Relaxed structures: PtZn3

The outermost plane of Pt on both faces of a (100) film of PtZn3 was replaced by Co, Ni or Pd. The film has 16 atoms in its cell. They relaxed, at the in-plane lattice that an earlier step gave it.

A (100) film of PtZn3, about 8 Å thick, relaxed in PBEsol:
16
Lattice="7.9298 0 0 0 3.7242 0 0 0 18.5931" pbc="T T F"
Zn 2.129 0 6.441
Zn 5.801 0 6.441
Zn 0 1.862 6.497
Pt 3.965 1.862 6.696
Pt 0 0 8.27
Zn 1.972 1.862 8.351
Zn 5.958 1.862 8.351
Zn 3.965 0 8.471
Zn 0 1.862 10.122
Zn 1.993 0 10.243
Zn 5.936 0 10.243
Pt 3.965 1.862 10.323
Pt 0 0 11.897
Zn 3.965 0 12.096
Zn 1.836 1.862 12.152
Zn 6.094 1.862 12.152

A (100) film of PtZn3, about 8 Å thick, with Co for the outermost Pt, spin-polarized, relaxed in PBEsol:
16
Lattice="7.9298 0 0 0 3.7242 0 0 0 18.7117" pbc="T T F"
Zn 2.185 0 6.567
Zn 5.745 0 6.567
Zn 0 1.862 6.652
Co 3.965 1.862 6.845
Pt 0 0 8.44
Zn 2.002 1.862 8.389
Zn 5.928 1.862 8.389
Zn 3.965 0 8.459
Zn 1.963 0 10.323
Zn 5.967 0 10.323
Zn 0 1.862 10.252
Pt 3.965 1.862 10.271
Co 0 0 11.866
Zn 3.965 0 12.06
Zn 1.78 1.862 12.145
Zn 6.149 1.862 12.145

A (100) film of PtZn3, about 8 Å thick, with Ni for the outermost Pt, relaxed in PBEsol:
16
Lattice="7.9298 0 0 0 3.7242 0 0 0 18.7117" pbc="T T F"
Zn 2.2 0 6.583
Zn 5.73 0 6.583
Zn 0 1.862 6.621
Ni 3.965 1.862 6.889
Pt 0 0 8.407
Zn 1.992 1.862 8.398
Zn 5.938 1.862 8.398
Zn 3.965 0 8.484
Zn 0 1.862 10.228
Zn 1.973 0 10.313
Zn 5.957 0 10.313
Pt 3.965 1.862 10.304
Ni 0 0 11.823
Zn 3.965 0 12.091
Zn 1.765 1.862 12.128
Zn 6.165 1.862 12.128

A (100) film of PtZn3, about 8 Å thick, with Pd for the outermost Pt, relaxed in PBEsol:
16
Lattice="7.9298 0 0 0 3.7242 0 0 0 18.7117" pbc="T T F"
Zn 2.062 0 6.532
Zn 5.868 0 6.532
Zn 0 1.862 6.617
Pd 3.965 1.862 6.695
Zn 3.965 0 8.431
Zn 1.967 1.862 8.411
Zn 5.963 1.862 8.411
Pt 0 0 8.458
Zn 1.998 0 10.301
Zn 5.931 0 10.301
Zn 0 1.862 10.281
Pt 3.965 1.862 10.253
Pd 0 0 12.017
Zn 3.965 0 12.095
Zn 1.903 1.862 12.18
Zn 6.027 1.862 12.18
